Relaxed structures: SrPtCuGa2

The amount of Zn in SrPtCuGa2 was varied, by putting it in place of one Ga atom (5-fold site) in cells of 40, 20 and 10 atoms. In each cell the atoms and the lattice relaxed.

SrPtCuGa2 (P4/nmm), relaxed in vdW-DF3-opt1 (Quantum ESPRESSO):
{"group": "P4/nmm", "origin": 2, "cell": {"a": 4.384, "c": 9.902}, "sites": [["Cu", "2a", 0.25, 0.75, 0], ["Ga", "2b", 0.25, 0.75, 0.5], ["Ga", "2c", 0.25, 0.25, 0.1125], ["Pt", "2c", 0.25, 0.25, 0.3668], ["Sr", "2c", 0.25, 0.25, 0.7558]]}

Zn substituting for Ga (5-fold site) in SrPtCuGa2 (P4/nmm), 6.25% Zn, relaxed in r2SCAN (our DFT code):
{"group": "Fmm2", "cell": {"a": 12.46, "b": 12.463, "c": 19.914}, "sites": [["Cu", "16e", 0.1244, 0.1244, 0.7501], ["Cu", "16e", 0.1252, 0.1252, 0.2491], ["Ga", "4a", 0, 0, 0.8072], ["Ga", "8b", 0.25, 0.25, 0.3059], ["Ga", "8c", 0, 0.2499, 0.6939], ["Ga", "8d", 0.2499, 0, 0.6939], ["Ga", "16e", 0.1252, 0.1251, 0], ["Ga", "16e", 0.1256, 0.1256, 0.5002], ["Pt", "4a", 0, 0, 0.4356], ["Pt", "4a", 0, 0, 0.9344], ["Pt", "8b", 0.25, 0.25, 0.4332], ["Pt", "8c", 0, 0.25, 0.0663], ["Pt", "8d", 0.25, 0, 0.0663], ["Sr", "4a", 0, 0, 0.1278], ["Sr", "4a", 0, 0, 0.6277], ["Sr", "8b", 0.25, 0.25, 0.128], ["Sr", "8c", 0, 0.2487, 0.3722], ["Sr", "8d", 0.2487, 0, 0.3722], ["Zn", "4a", 0, 0, 0.306]]}

Zn substituting for Ga (5-fold site) in SrPtCuGa2 (P4/nmm), 6.25% Zn, relaxed in PBEsol (our DFT code):
{"group": "Fmm2", "cell": {"a": 12.363, "b": 12.364, "c": 19.84}, "sites": [["Cu", "16e", 0.1241, 0.1241, 0.7501], ["Cu", "16e", 0.1248, 0.1248, 0.2492], ["Ga", "4a", 0, 0, 0.8078], ["Ga", "8b", 0.25, 0.25, 0.3057], ["Ga", "8c", 0, 0.2498, 0.6937], ["Ga", "8d", 0.2498, 0, 0.6937], ["Ga", "16e", 0.1253, 0.1253, 0], ["Ga", "16e", 0.1257, 0.1257, 0.5002], ["Pt", "4a", 0, 0, 0.4353], ["Pt", "4a", 0, 0, 0.9343], ["Pt", "8b", 0.25, 0.25, 0.4326], ["Pt", "8c", 0, 0.25, 0.0666], ["Pt", "8d", 0.25, 0, 0.0666], ["Sr", "4a", 0, 0, 0.1278], ["Sr", "4a", 0, 0, 0.6277], ["Sr", "8b", 0.25, 0.25, 0.1282], ["Sr", "8c", 0, 0.2486, 0.3721], ["Sr", "8d", 0.2486, 0, 0.3721], ["Zn", "4a", 0, 0, 0.3066]]}

Zn substituting for Ga (5-fold site) in SrPtCuGa2 (P4/nmm), 12.5% Zn, relaxed in r2SCAN (our DFT code):
{"group": "I4mm", "cell": {"a": 6.228, "c": 19.951}, "sites": [["Cu", "8c", 0.2484, 0.2484, 0.7506], ["Ga", "2a", 0, 0, 0.6927], ["Ga", "4b", 0, 0.5, 0.3064], ["Ga", "8c", 0.2489, 0.2489, 0.5], ["Pt", "2a", 0, 0, 0.0643], ["Pt", "2a", 0, 0, 0.5663], ["Pt", "4b", 0, 0.5, 0.434], ["Sr", "2a", 0, 0, 0.3715], ["Sr", "2a", 0, 0, 0.873], ["Sr", "4b", 0, 0.5, 0.1277], ["Zn", "2a", 0, 0, 0.1937]]}

Zn substituting for Ga (5-fold site) in SrPtCuGa2 (P4/nmm), 12.5% Zn, relaxed in PBEsol (our DFT code):
20
Lattice="-4.3712 4.3712 0 -4.37 -4.37 0 4.3706 -0.0006 9.9262" pbc="T T T"
Cu -2.185 -2.188 0.01
Cu -4.374 0.001 0.01
Cu 0.003 0 0.01
Cu -2.186 2.189 0.01
Ga -4.37 -2.185 1.121
Ga -4.371 2.186 1.121
Sr -6.556 0.001 2.437
Sr -2.185 0 2.409
Pt -4.37 -2.185 3.644
Pt -4.371 2.186 3.644
Ga -2.185 -2.173 4.963
Ga -4.359 0 4.963
Ga -0.012 0 4.963
Ga -2.185 2.174 4.963
Pt 2.185 0 6.244
Pt -2.185 0 6.296
Sr 0 -2.185 7.501
Sr 0 2.185 7.501
Ga -2.185 0 8.802
Zn 2.185 0 8.796

Zn substituting for Ga (5-fold site) in SrPtCuGa2 (P4/nmm), 25% Zn, relaxed in r2SCAN (our DFT code):
10
Lattice="4.4348 0 0 0 4.4348 0 0 0 9.8229" pbc="T T T"
Cu 0 0 0.025
Cu 2.217 2.217 0.025
Ga 0 2.217 1.087
Sr 2.217 0 2.369
Pt 0 2.217 3.62
Ga 0 0 4.908
Ga 2.217 2.217 4.908
Pt 2.217 0 6.173
Sr 0 2.217 7.451
Zn 2.217 0 8.726

Zn substituting for Ga (5-fold site) in SrPtCuGa2 (P4/nmm), 25% Zn, relaxed in PBEsol (our DFT code):
10
Lattice="4.4015 0.0001 0 0.0001 4.4015 0 0 0 9.7801" pbc="T T T"
Cu 0 0 0.022
Cu 2.201 2.201 0.022
Ga 0 2.201 1.084
Sr 2.201 0 2.355
Pt 0 2.201 3.596
Ga 0 0 4.886
Ga 2.201 2.201 4.886
Pt 2.201 0 6.157
Sr 0 2.201 7.423
Zn 2.201 0 8.688

Zn substituting for Ga (5-fold site) in SrPtCuGa2 (P4/nmm), 25% Zn, relaxed in vdW-DF3-opt1 (Quantum ESPRESSO):
10
Lattice="4.4005 0 0 0 4.4005 0 0 0 9.8068" pbc="T T T"
Cu 0 0 0.021
Cu 2.2 2.2 0.021
Ga 0 2.2 1.081
Sr 2.2 0 2.363
Pt 0 2.2 3.598
Ga 0 0 4.9
Ga 2.2 2.2 4.9
Pt 2.2 0 6.183
Sr 0 2.2 7.443
Zn 2.2 0 8.716
